Monoclinic Mg2PbCdTe2Se2 from first principles

This crystal was modelled from Mg2PbCdTe4 (Pmm2; itself made from MgCdTe2 by substitution) by making a 2 + 2 superlattice of Te and Se (010) planes (on the ordered crystal's own axes).

Method
The geometry is from PBEsol (VASP, 450 eV cutoff) under symmetry constraints. Single-point runs followed with the hybrid r2SCAN0 (VASP). Values from the machine-learned potential PET-OMAD-S follow a separate relaxation.

Computing times, on virtual CPUs of a shared server
Method | k-points | One run
PBEsol (VASP) | 5×4×3 | not given
GLLB-SC (GPAW) | 5×4×3 | 82 s on 2 CPUs
r2SCAN0 (VASP) | 3×2×2 | not given
PET-OMAD-S | n/a | under 1 s on 1 CPU
One run is the wall time to compute the 8-atom cell from scratch, at fixed geometry with those k-points, plus any analysis of its bands, orbitals and charges, which differs between methods.

The r2SCAN0 k-mesh misses a band edge, which was reached by a step of 0.54 eV along the PBEsol bands. Spin-orbit coupling is left out of the properties listed below, though the crystal holds Pb and Te.

Structure
Monoclinic, Pm (No. 6), with a = 6.496 Å, b = 4.530 Å, c = 8.619 Å, β = 97.4°
Mg 1b (0.499, 1/2, 0.765), 1b (0.493, 1/2, 0.257)
Cd 1a (0.025, 0, 0.498)
Se 1b (0.719, 1/2, 0.035), 1a (0.313, 0, 0.745)
Te 1b (0.773, 1/2, 0.532), 1a (0.237, 0, 0.235)
Pb 1a (0.940, 0, 0.933)

Stability
At 0 K, PET-OMAD-S finds no imaginary vibration in a supercell of 64 atoms.

Properties
Property | PBEsol | r2SCAN0 | PET-OMAD-S
Band gap (eV) | 1.82 | 3.47 | n/a
Formation energy (eV/atom) | −0.662 | n/a | −0.664
Volume per atom (Å³) | 31.44 | n/a | 31.75
Bulk modulus (GPa) | n/a | n/a | 25

In PBEsol the gap is indirect; the valence edge is mainly Se p. Local-orbital PBE in the program CP2K has no result, as it failed a test of convergence.